Relaxed structures: Ni5CuAl6

Films of Ni5CuAl6 with (010) faces were cut to different thicknesses. Each has the bulk's composition, and bare surfaces. Indices refer to the conventional cell of the ordered crystal (Cmmm). On the cubic axes of the simpler crystal in which Ni and Cu aren't told apart, (010) is of the type {110}. The in-plane lattice was held at the bulk's, and all atoms relaxed.

The (010) surface of Ni5CuAl6 (Cmmm), 6.1 Å film, relaxed in PBEsol (VASP):
12
Lattice="5.7807 0 0 0 4.0579 0 0 0 17.1066" pbc="T T F"
Al 1.462 2.029 6.408
Al 4.318 2.029 6.408
Ni 0 0 6.642
Ni 2.89 0 6.634
Al 1.479 0 8.553
Al 4.302 0 8.553
Cu 0 2.029 8.553
Ni 2.89 2.029 8.553
Ni 0 0 10.464
Ni 2.89 0 10.473
Al 1.462 2.029 10.698
Al 4.318 2.029 10.698

The (010) surface of Ni5CuAl6 (Cmmm), 12.2 Å film, relaxed in PBEsol (VASP):
24
Lattice="5.7807 0 0 0 4.0579 0 0 0 23.1957" pbc="T T F"
Al 1.465 2.029 6.407
Al 4.315 2.029 6.407
Ni 0 0 6.639
Ni 2.89 0 6.635
Cu 0 2.029 8.542
Al 1.475 0 8.55
Al 4.305 0 8.55
Ni 2.89 2.029 8.572
Ni 0 0 10.582
Ni 2.89 0 10.56
Al 1.461 2.029 10.61
Al 4.319 2.029 10.61
Al 1.461 0 12.586
Al 4.319 0 12.586
Ni 0 2.029 12.614
Ni 2.89 2.029 12.635
Ni 2.89 0 14.623
Al 1.475 2.029 14.645
Al 4.305 2.029 14.645
Cu 0 0 14.654
Ni 0 2.029 16.556
Ni 2.89 2.029 16.561
Al 1.465 0 16.788
Al 4.315 0 16.788

The (010) surface of Ni5CuAl6 (Cmmm), 18.3 Å film, relaxed in PBEsol (VASP):
36
Lattice="5.7807 0 0 0 4.0579 0 0 0 29.2848" pbc="T T F"
Al 1.464 2.029 6.402
Al 4.317 2.029 6.402
Ni 0 0 6.63
Ni 2.89 0 6.628
Al 1.474 0 8.544
Al 4.306 0 8.544
Cu 0 2.029 8.539
Ni 2.89 2.029 8.573
Ni 0 0 10.584
Ni 2.89 0 10.561
Al 1.459 2.029 10.606
Al 4.321 2.029 10.606
Al 1.464 0 12.586
Al 4.317 0 12.586
Ni 0 2.029 12.61
Ni 2.89 2.029 12.63
Cu 0 0 14.642
Ni 2.89 0 14.642
Al 1.471 2.029 14.642
Al 4.31 2.029 14.642
Al 1.464 0 16.699
Al 4.317 0 16.699
Ni 0 2.029 16.675
Ni 2.89 2.029 16.655
Ni 0 0 18.7
Ni 2.89 0 18.724
Al 1.459 2.029 18.679
Al 4.321 2.029 18.679
Al 1.474 0 20.741
Al 4.306 0 20.741
Cu 0 2.029 20.746
Ni 2.89 2.029 20.712
Ni 0 0 22.654
Ni 2.89 0 22.657
Al 1.464 2.029 22.883
Al 4.317 2.029 22.883
